Relaxed structures: Pt3NiSiGe3

The amount of Pd in Pt3NiSiGe3 was varied, by putting it in place of one Pt atom (next to 4 Ge, 4 Pt and 2 Si) in cells of 32 and 16 atoms. In each cell the atoms and the lattice relaxed.

Pd substituting for Pt (next to 4 Ge, 4 Pt and 2 Si) in Pt3NiSiGe3 (Pm), 8.33% Pd, relaxed in PBEsol:
32
Lattice="-5.5494 0 6.0291 5.5737 0 6.0518 -5.5615 7.2041 -0.0114" pbc="T T T"
Ni -2.806 1.799 1.816
Ni -2.811 5.394 1.804
Ge 1.12 0 2.444
Ge -4.452 3.604 2.428
Ge -1.05 1.808 3.489
Ge -6.612 5.397 3.477
Ge -1.063 5.419 3.473
Pt -2.804 0 4.213
Pt 2.78 0 4.223
Pt -2.79 3.605 4.195
Pt 0.034 0 4.905
Pt -5.528 3.565 4.894
Pt 0.034 3.64 4.906
Si -3.756 1.807 5.572
Si 1.798 1.805 5.579
Si -3.763 5.399 5.567
Ge -1.803 0 6.631
Ge 3.755 0 6.643
Ge -7.366 3.595 6.615
Ge -1.805 3.609 6.627
Pt -5.54 1.787 7.172
Pt 0.025 1.808 7.171
Pt -5.536 5.396 7.159
Pt 0.022 5.417 7.184
Ni -2.799 1.81 7.844
Ni -2.794 5.405 7.857
Ge 1.126 0 8.481
Ge -4.44 3.6 8.469
Ge -1.051 1.785 9.514
Pt -2.778 3.6 10.236
Pd 0.047 0 10.957
Si -3.744 5.397 11.612

Pd substituting for Pt (next to 4 Ge, 4 Pt and 2 Si) in Pt3NiSiGe3 (Pm), 16.7% Pd, relaxed in PBEsol:
16
Lattice="-5.5468 -3.6112 -0.0155 5.5468 -3.6112 0.0155 0.0166 3.6112 6.0267" pbc="T T T"
Ge -1.815 -3.611 0.589
Ge 3.733 -3.611 0.607
Pt 0.01 -5.422 1.126
Pt 0.01 -1.801 1.126
Ni -2.803 -1.801 1.81
Ni 2.744 -1.81 1.826
Ge 1.104 -3.611 2.436
Ge 1.114 0 2.429
Ge -1.052 -1.808 3.474
Ge 4.495 -1.803 3.49
Pt -2.795 0 4.191
Pt 2.782 0 4.205
Pd 0.038 -3.611 4.904
Pt 0.039 0 4.891
Si 1.811 -1.797 5.569
Si 1.811 1.797 5.569
